Relaxed structures: Sn2SSe3

Sheets with different numbers of (100) layers were taken from layered Sn2SSe3, stacked as in the bulk. Indices refer to the conventional cell of the ordered crystal (C2/m). On the hexagonal axes of the simpler crystal in which S and Se aren't told apart, (100) is of the type {0001}. Each sheet stands free in vacuum, and its atoms and in-plane lattice relaxed.

Sn2SSe3 (C2/m), relaxed in PBE+D3(BJ) (VASP):
{"group": "C2/m", "cell": {"a": 13.613, "b": 3.802, "c": 13.138, "beta": 118.57}, "sites": [["S", "4i", 0.1342, 0, 0.6502], ["Se", "4i", 0.1113, 0, 0.14], ["Se", "4i", 0.1133, 0.5, 0.3961], ["Se", "4i", 0.1177, 0.5, 0.8881], ["Sn", "4i", 0.2461, 0, 0.3735], ["Sn", "4i", 0.2471, 0.5, 0.1258]]}

A sheet of Sn2SSe3 (C2/m), 1 layer, relaxed in PBE+D3(BJ) (VASP):
12
Lattice="3.7901 0 0 0 13.0855 0 0 0 16.3149" pbc="T T F"
Se 0 1.104 6.472
Se 1.895 4.448 6.524
Se 1.895 10.854 6.569
S 0 7.656 6.781
Sn 1.895 0.032 8.101
Sn 0 3.28 8.102
Sn 1.895 6.567 8.213
Sn 0 9.815 8.214
S 1.895 2.191 9.533
Se 0 12.078 9.746
Se 0 5.399 9.791
Se 1.895 8.743 9.843

A sheet of Sn2SSe3 (C2/m), 2 layers, relaxed in PBE+D3(BJ) (VASP):
24
Lattice="3.7972 0 0 0 13.1086 0 0 0 22.2989" pbc="T T F"
Se 0 1.11 6.476
Se 1.899 4.446 6.534
Se 1.899 10.872 6.558
S 0 7.651 6.783
Sn 1.899 0.034 8.096
Sn 0 3.283 8.116
Sn 1.899 6.562 8.22
Sn 0 9.822 8.19
S 1.899 2.191 9.542
Se 0 12.094 9.729
Se 0 5.396 9.802
Se 1.899 8.754 9.823
Se 0 1.223 12.497
Se 1.899 10.974 12.475
Se 0 7.634 12.57
S 1.899 4.429 12.757
Sn 1.899 0.058 14.079
Sn 0 9.906 14.108
Sn 0 3.337 14.183
Sn 1.899 6.586 14.203
S 0 12.077 15.516
Se 1.899 8.857 15.741
Se 1.899 2.173 15.765
Se 0 5.51 15.823
